Computed properties of Nb3W4 (Cm)

The starting structure is that of W (Im-3m), with 3/7 of the W replaced by Nb in one ordered arrangement.

PBE: plane-wave DFT (VASP), gave the structure
PET-OMat-S: machine-learned potential, relaxed for itself

Computing times, on virtual CPUs of a shared server
Method | k-points | One run
PBE (VASP) | 13×8×8 | 3 min on 6 CPUs
PET-OMat-S | n/a | under 1 s on 1 CPU
One run is the wall time to compute the 7-atom cell from scratch, at fixed geometry with those k-points, plus any analysis of its bands, orbitals and charges, which differs between methods.

The density of states is a broadened average over interpolated bands, and can be 20% or more from the value at the Fermi level itself. The k-mesh alone can make changes of about 3% in the density of states, so its trend here is hardly resolved.

{"space_group": "Cm (No. 8)", "abc_angstrom": [18.56, 4.567, 2.793], "angles": [90, 95.76, 90], "sites": [["Nb", "2a", 0.4266, 0, 0.2817], ["Nb", "2a", 0.1448, 0, 0.4301], ["Nb", "2a", 0.5714, 0, 0.7158], ["W", "2a", 0.9982, 0, 0.995], ["W", "2a", 0.8559, 0, 0.5721], ["W", "2a", 0.2864, 0, 0.858], ["W", "2a", 0.7167, 0, 0.1474]]}

Formation energy (eV/atom): PBE gives −0.057, PET-OMat-S gives −0.034
Volume per atom (Å³): PBE gives 16.82, PET-OMat-S gives 16.96
Bulk modulus (GPa): PET-OMat-S gives 238
Density of states at E_F (states/eV per atom): PBE gives 0.54

It has no band gap in PBE, and the states at the Fermi level are mainly W d and Nb d.

At 0 K, PET-OMat-S finds no imaginary vibration in a supercell of 56 atoms.